Crystal record: K2Ti2MnO7 (P21212)

The starting structure is that of K2MnV2O7 (P-421m), with V replaced by Ti.

Method
VASP relaxed the atoms and the lattice in PBE+U, with PBE PAW potentials (O, K_sv, Ti_pv, Mn_pv), a 520 eV cutoff, Gaussian smearing of 0.05 eV, U = 3.9 eV on Mn d and 3×3×4 k-points along the computed cell's own vectors. r2SCAN was run once at that geometry, with no U, from the same starting spins. The spins are collinear and spin–orbit coupling is left out, so no moment has an orbital part. An atom's moment is the part within a sphere round it, so the atoms' moments needn't add up to the cell's. In a test, such moments on V to Ni lay typically 0.2 to 0.4 μB from measured ordered moments. In a test, a search of spin orders like the one below ended with antiparallel spins for three in four known antiferromagnets, and with parallel ones for seven in eight ferromagnets.

Computing times, on virtual CPUs of a shared server
Method | k-points | Work | Runs | Total CPU time
PBE+U (VASP) | 3×3×4 | 1 cell of 24 atoms, relaxed | 16 | 9.8 h
r2SCAN (VASP) | 3×3×4 | 1 cell of 24 atoms, fixed geometry | 1 | 89 min
A total includes any relaxation, mostly from another method's geometry, and further runs for band edges, spin states, other properties or references, whose cells and meshes can differ.

The PBE+U formation energy is against the pure elements, each relaxed by the same method but with no U on Mn. It includes the fitted corrections of Wang et al. (2021) that the Materials Project uses: −0.687 eV for each O and −1.668 eV for each Mn. In a test on known compounds, such values lay typically 0.05 eV per atom from measured enthalpies, and over 0.18 in one case of ten. It doesn't show whether the crystal is stable against other compounds.

Structure
The crystal is orthorhombic (P21212). Its 24-atom cell in JSON:
{"lattice_angstrom": [[8.76, 0.0, 0.0], [0.0, 8.3746, 0.0], [0.0, 0.0, 5.7602]], "species": ["O", "O", "O", "O", "O", "O", "O", "O", "O", "O", "O", "O", "O", "O", "K", "K", "K", "K", "Ti", "Ti", "Ti", "Ti", "Mn", "Mn"], "fractional": [[0.9998, 0.4995, 0.861], [0.4998, 0.9995, 0.1377], [0.3645, 0.8406, 0.7255], [0.8645, 0.6584, 0.2732], [0.1351, 0.3406, 0.2732], [0.6351, 0.1584, 0.7255], [0.4162, 0.6489, 0.1552], [0.5834, 0.3502, 0.1552], [0.3297, 0.4028, 0.8538], [0.67, 0.5962, 0.8538], [0.8297, 0.0962, 0.1449], [0.0834, 0.1489, 0.8435], [0.9162, 0.8502, 0.8435], [0.17, 0.9028, 0.1449], [0.6595, 0.8474, 0.5103], [0.1595, 0.6516, 0.4884], [0.8401, 0.3474, 0.4884], [0.3401, 0.1516, 0.5103], [0.1377, 0.3486, 0.9749], [0.362, 0.8486, 0.0238], [0.6377, 0.1504, 0.0238], [0.862, 0.6504, 0.9749], [0.4998, 0.4995, 0.9738], [0.9998, 0.9995, 0.025]]}

Spin moments in μB, in the same order of atoms:
PBE+U: 0.00 0.00 −0.03 −0.03 −0.03 −0.03 −0.05 −0.05 −0.02 −0.02 −0.02 −0.05 −0.05 −0.02 0.00 0.00 0.00 0.00 0.06 0.06 0.06 0.06 3.01 3.01
r2SCAN: 0.00 0.00 −0.02 −0.02 −0.02 −0.02 0.00 0.00 0.03 0.03 0.03 0.00 0.00 0.03 0.00 0.00 0.00 0.00 0.06 0.06 0.06 0.06 2.74 2.74

Results
Property | Method and value
Net spin moment of the 24-atom cell | PBE+U gives 6.00 μB, r2SCAN gives 6.00 μB
Formation energy | PBE+U gives −2.673 eV/atom
Volume | PBE+U gives 17.61 Å³ per atom

In PBE+U the state given has parallel spins, and a gap at the computed k-points. Its spins started with sizes of 0.6 μB on Ti and 5 μB on Mn. The crystal was first relaxed from a start with parallel spins, and one other pattern of signs was then tried at that geometry. The first state was taken further. The other had antiparallel spins that cancel, and lay 57 meV per atom of Mn above it. An order that wasn't tried may lie lower. While the symmetry was kept, the lowest of these states had partly filled d levels and no gap. So it was relaxed again with no symmetry, which lets the d orbitals fill otherwise. That lowered it by 22 meV per atom, and gave the structure and values here. The orders weren't compared again. Any distortions of under 0.02 Å were then averaged out. The crystal started in the space group P-421m and ended in P21212. That change may belong to this one state at 0 K, and need not be seen in a sample.